Relaxed structures: C8H18N2O4

Hydrostatic pressure was applied to C8H18N2O4. The atoms and the lattice relaxed at each pressure.

C8H18N2O4 (C2/m), relaxed in HSE06+D3(BJ):
{"group": "C2/m", "cell": {"a": 13.071, "b": 7.138, "c": 5.785, "beta": 102.89}, "sites": [["C", "4i", 0.1574, 0, 0.0205], ["C", "4i", 0.2445, 0, 0.8872], ["C", "8j", 0.0482, 0.3294, 0.4487], ["H", "4i", 0.0806, 0, 0.9001], ["H", "4i", 0.1373, 0.5, 0.709], ["H", "4i", 0.1775, 0.5, 0.4451], ["H", "8j", 0.027, 0.3281, 0.2553], ["H", "8j", 0.0973, 0.208, 0.5109], ["H", "8j", 0.1646, 0.1234, 0.1337], ["N", "4i", 0.1108, 0.5, 0.5218], ["O", "4i", 0.1624, 0.5, 0.9951], ["O", "4i", 0.2197, 0, 0.6644]]}

C8H18N2O4 (C2/m), at 1.5 GPa, relaxed in r2SCAN+D3(BJ) (doubtful: two programs disagree under rVV10):
{"group": "C2/m", "cell": {"a": 13.286, "b": 6.456, "c": 5.62, "beta": 102.19}, "sites": [["C", "4i", 0.1708, 0, 0.0633], ["C", "4i", 0.2488, 0.5, 0.0905], ["C", "8j", 0.0449, 0.3106, 0.4373], ["H", "4i", 0.0932, 0, 0.9517], ["H", "4i", 0.1338, 0.5, 0.6982], ["H", "4i", 0.1723, 0.5, 0.4239], ["H", "8j", 0.0189, 0.31, 0.2398], ["H", "8j", 0.0946, 0.178, 0.4956], ["H", "8j", 0.1813, 0.1358, 0.1803], ["N", "4i", 0.1072, 0.5, 0.5051], ["O", "4i", 0.1551, 0.5, 0.9835], ["O", "4i", 0.2227, 0, 0.6808]]}

C8H18N2O4 (C2/m), at 1.5 GPa, relaxed in rVV10 (doubtful: two programs disagree under rVV10):
{"group": "C2/m", "cell": {"a": 13.274, "b": 6.487, "c": 5.717, "beta": 102.79}, "sites": [["C", "4i", 0.1638, 0, 0.0524], ["C", "4i", 0.247, 0, 0.9076], ["C", "8j", 0.0446, 0.3094, 0.4364], ["H", "4i", 0.0861, 0, 0.9363], ["H", "4i", 0.1365, 0.5, 0.6929], ["H", "4i", 0.1729, 0.5, 0.4203], ["H", "8j", 0.0165, 0.3085, 0.2406], ["H", "8j", 0.0953, 0.1769, 0.4936], ["H", "8j", 0.1729, 0.1366, 0.1678], ["N", "4i", 0.1079, 0.5, 0.5019], ["O", "4i", 0.1587, 0.5, 0.9797], ["O", "4i", 0.2201, 0, 0.6791]]}

C8H18N2O4 (C2/m), at 1.5 GPa, relaxed in HSE06+D3(BJ):
{"group": "C2/m", "cell": {"a": 13.079, "b": 6.651, "c": 5.685, "beta": 102.82}, "sites": [["C", "4i", 0.1606, 0, 0.0384], ["C", "4i", 0.2459, 0, 0.8989], ["C", "8j", 0.0461, 0.3173, 0.4408], ["H", "4i", 0.0832, 0, 0.9189], ["H", "4i", 0.1369, 0.5, 0.7001], ["H", "4i", 0.1752, 0.5, 0.4304], ["H", "8j", 0.0203, 0.3165, 0.2449], ["H", "8j", 0.0962, 0.1878, 0.4995], ["H", "8j", 0.1687, 0.1323, 0.1533], ["N", "4i", 0.1091, 0.5, 0.5098], ["O", "4i", 0.1605, 0.5, 0.9854], ["O", "4i", 0.2204, 0, 0.6725]]}

C8H18N2O4 (C2/m), at 3 GPa, relaxed in r2SCAN+D3(BJ):
{"group": "C2/m", "cell": {"a": 13.221, "b": 6.253, "c": 5.546, "beta": 102.52}, "sites": [["C", "4i", 0.1707, 0, 0.0713], ["C", "4i", 0.2495, 0.5, 0.0854], ["C", "8j", 0.0435, 0.3049, 0.4319], ["H", "4i", 0.0923, 0, 0.9592], ["H", "4i", 0.1344, 0.5, 0.6928], ["H", "4i", 0.1714, 0.5, 0.4141], ["H", "8j", 0.0139, 0.3043, 0.2324], ["H", "8j", 0.094, 0.1685, 0.4879], ["H", "8j", 0.182, 0.1399, 0.1901], ["N", "4i", 0.1066, 0.5, 0.4968], ["O", "4i", 0.155, 0.5, 0.978], ["O", "4i", 0.2214, 0, 0.6828]]}

C8H18N2O4 (C2/m), at 3 GPa, relaxed in rVV10:
{"group": "C2/m", "cell": {"a": 13.229, "b": 6.285, "c": 5.635, "beta": 103.1}, "sites": [["C", "4i", 0.1652, 0, 0.0634], ["C", "4i", 0.2471, 0, 0.914], ["C", "8j", 0.0429, 0.3037, 0.4305], ["H", "4i", 0.0865, 0, 0.9477], ["H", "4i", 0.1368, 0.5, 0.6867], ["H", "4i", 0.1714, 0.5, 0.4093], ["H", "8j", 0.011, 0.3028, 0.2328], ["H", "8j", 0.0944, 0.1675, 0.4852], ["H", "8j", 0.1754, 0.1406, 0.1808], ["N", "4i", 0.1068, 0.5, 0.4928], ["O", "4i", 0.1577, 0.5, 0.9738], ["O", "4i", 0.2193, 0, 0.6822]]}

C8H18N2O4 (C2/m), at 3 GPa, relaxed in HSE06+D3(BJ):
{"group": "C2/m", "cell": {"a": 13.066, "b": 6.377, "c": 5.602, "beta": 102.84}, "sites": [["C", "4i", 0.1632, 0, 0.0522], ["C", "4i", 0.2469, 0, 0.9069], ["C", "8j", 0.0446, 0.3098, 0.4352], ["H", "4i", 0.0851, 0, 0.9342], ["H", "4i", 0.1365, 0.5, 0.6945], ["H", "4i", 0.1737, 0.5, 0.4202], ["H", "8j", 0.0156, 0.309, 0.2373], ["H", "8j", 0.0953, 0.1754, 0.4918], ["H", "8j", 0.1725, 0.1376, 0.169], ["N", "4i", 0.108, 0.5, 0.5013], ["O", "4i", 0.1588, 0.5, 0.9794], ["O", "4i", 0.2204, 0, 0.6775]]}

C8H18N2O4 (C2/m), at 4.5 GPa, relaxed in r2SCAN+D3(BJ):
{"group": "C2/m", "cell": {"a": 13.154, "b": 6.114, "c": 5.488, "beta": 102.82}, "sites": [["C", "4i", 0.1704, 0, 0.0773], ["C", "4i", 0.2498, 0, 0.9183], ["C", "8j", 0.0424, 0.3009, 0.4276], ["H", "4i", 0.0913, 0, 0.9647], ["H", "4i", 0.135, 0.5, 0.6886], ["H", "4i", 0.1709, 0.5, 0.4067], ["H", "8j", 0.01, 0.3005, 0.2269], ["H", "8j", 0.0935, 0.1619, 0.4819], ["H", "8j", 0.1824, 0.1428, 0.1974], ["N", "4i", 0.1061, 0.5, 0.4904], ["O", "4i", 0.1549, 0.5, 0.974], ["O", "4i", 0.2201, 0, 0.684]]}

C8H18N2O4 (C2/m), at 4.5 GPa, relaxed in rVV10:
{"group": "C2/m", "cell": {"a": 13.188, "b": 6.148, "c": 5.564, "beta": 103.4}, "sites": [["C", "4i", 0.166, 0, 0.071], ["C", "4i", 0.2469, 0, 0.9178], ["C", "8j", 0.0415, 0.2998, 0.4258], ["H", "4i", 0.0866, 0, 0.9555], ["H", "4i", 0.1369, 0.5, 0.6823], ["H", "4i", 0.1702, 0.5, 0.401], ["H", "8j", 0.0068, 0.2989, 0.2266], ["H", "8j", 0.0935, 0.1611, 0.4787], ["H", "8j", 0.1773, 0.1434, 0.1901], ["N", "4i", 0.106, 0.5, 0.4858], ["O", "4i", 0.1571, 0.5, 0.97], ["O", "4i", 0.2183, 0, 0.6832]]}

C8H18N2O4 (C2/m), at 4.5 GPa, relaxed in HSE06+D3(BJ):
{"group": "C2/m", "cell": {"a": 13.041, "b": 6.2, "c": 5.528, "beta": 103.01}, "sites": [["C", "4i", 0.1648, 0, 0.0619], ["C", "4i", 0.2473, 0, 0.912], ["C", "8j", 0.0433, 0.3047, 0.4304], ["H", "4i", 0.086, 0, 0.9446], ["H", "4i", 0.1363, 0.5, 0.6901], ["H", "4i", 0.1725, 0.5, 0.4119], ["H", "8j", 0.0114, 0.304, 0.2307], ["H", "8j", 0.0945, 0.167, 0.4852], ["H", "8j", 0.1751, 0.1412, 0.1805], ["N", "4i", 0.107, 0.5, 0.4941], ["O", "4i", 0.1578, 0.5, 0.9752], ["O", "4i", 0.2198, 0, 0.6797]]}

C8H18N2O4 (C2/m), at 6 GPa, relaxed in r2SCAN+D3(BJ):
{"group": "C2/m", "cell": {"a": 13.099, "b": 6.007, "c": 5.434, "beta": 103.04}, "sites": [["C", "4i", 0.171, 0, 0.084], ["C", "4i", 0.2494, 0, 0.9217], ["C", "8j", 0.0414, 0.2978, 0.424], ["H", "4i", 0.0911, 0, 0.972], ["H", "4i", 0.1352, 0.5, 0.6853], ["H", "4i", 0.1702, 0.5, 0.4003], ["H", "8j", 0.0067, 0.2973, 0.2221], ["H", "8j", 0.093, 0.1568, 0.4769], ["H", "8j", 0.1838, 0.1451, 0.2055], ["N", "4i", 0.1056, 0.5, 0.485], ["O", "4i", 0.1545, 0.5, 0.9712], ["O", "4i", 0.219, 0, 0.6852]]}

C8H18N2O4 (C2/m), at 6 GPa, relaxed in rVV10:
{"group": "C2/m", "cell": {"a": 13.151, "b": 6.046, "c": 5.501, "beta": 103.66}, "sites": [["C", "4i", 0.1665, 0, 0.0762], ["C", "4i", 0.2466, 0, 0.9201], ["C", "8j", 0.0404, 0.2969, 0.4221], ["H", "4i", 0.0864, 0, 0.9606], ["H", "4i", 0.1371, 0.5, 0.6792], ["H", "4i", 0.1693, 0.5, 0.3945], ["H", "8j", 0.0034, 0.2959, 0.2215], ["H", "8j", 0.0928, 0.1563, 0.4736], ["H", "8j", 0.1785, 0.1455, 0.1969], ["N", "4i", 0.1052, 0.5, 0.4803], ["O", "4i", 0.1568, 0.5, 0.9676], ["O", "4i", 0.2175, 0, 0.6828]]}

C8H18N2O4 (C2/m), at 6 GPa, relaxed in HSE06+D3(BJ):
{"group": "C2/m", "cell": {"a": 13.013, "b": 6.074, "c": 5.461, "beta": 103.23}, "sites": [["C", "4i", 0.166, 0, 0.0695], ["C", "4i", 0.2473, 0, 0.9155], ["C", "8j", 0.0421, 0.3011, 0.4264], ["H", "4i", 0.0864, 0, 0.9526], ["H", "4i", 0.1363, 0.5, 0.6866], ["H", "4i", 0.1715, 0.5, 0.4049], ["H", "8j", 0.0079, 0.3003, 0.225], ["H", "8j", 0.0938, 0.161, 0.4797], ["H", "8j", 0.1773, 0.1438, 0.1896], ["N", "4i", 0.1062, 0.5, 0.4881], ["O", "4i", 0.1571, 0.5, 0.9723], ["O", "4i", 0.219, 0, 0.6806]]}
